Computed properties of Ca2Pd3Sn2 (R3m)

Ca2Pd3Sn2 was modelled from Mg2Pd3Sn2 (R3m) by replacing Mg by Ca.

Method
Structure relaxed by r2SCAN in our DFT code. Relaxed separately: the hybrid HSE06 (our DFT code) and PBEsol (our DFT code).

Computing times, on virtual CPUs of a shared AMD EPYC server
Method | k-points | One run
r2SCAN (our DFT code) | 9×9×9 | 2.8 min on 1 CPU
PBEsol (our DFT code) | 9×9×9 | 85 s on 1 CPU
OFR2 (VASP) | 9×9×9 | not given
r2SCAN+D3(BJ) (our DFT code) | 9×9×9 | 2.4 min on 1 CPU
HSE06 (our DFT code) | 7×7×7 | 1.9 min on 8 CPUs
One run is the wall time to compute the 7-atom cell from scratch, at fixed geometry with those k-points, plus any analysis of its bands, orbitals and charges, which differs between methods.

The resistivity is only the part that phonons cause in a perfect, ordered crystal, by the Boltzmann equation with harmonic phonons and no thermal expansion. In tests, half of 74 compounds measured 1.1 to 2 times r2SCAN's value, or 1.2 to 2.1 times PBEsol's, in part from their defects. A quarter measured more, carbides often several times as much, and a few about a third less than was computed. The mean over directions is the inverse of the mean conductivity, and is near a polycrystal's value. HSE06 tends to make a metal's bands too wide and its moments too large, so a GGA is often nearer to measurement. The density of states is a broadened average over interpolated bands, and can be 20% or more from the value at the Fermi level itself.

Properties
Property | r2SCAN | HSE06 | PBEsol
Formation energy (eV/atom) | −0.723 | −0.802 | −0.716
Volume per atom (Å³) | 21.36 | 21.54 | 20.76
Resistivity from phonons at 300 K (mean over directions), in μΩ cm | 36.6 | n/a | 33.3
Bulk modulus (GPa) | n/a | n/a | 78
Density of states at E_F (states/eV per atom) | 0.54 | 0.43 | 0.56
Shear modulus (GPa) | n/a | n/a | 30

It has no band gap in r2SCAN, and the states at the Fermi level are mainly Sn p and Pd d. It has none in HSE06 either.

Stability
At 0 K, r2SCAN finds no imaginary vibration in a supercell of 448 atoms.

Structure
Trigonal, R3m (No. 160, hexagonal axes), with a = 4.726 Å, c = 23.193 Å
Ca 3a (0, 0, 0.9993), 3a (0, 0, 0.5100)
Pd 3a (0, 0, 0.8752), 3a (0, 0, 0.3852), 3a (0, 0, 0.1272)
Sn 3a (0, 0, 0.7548), 3a (0, 0, 0.2523)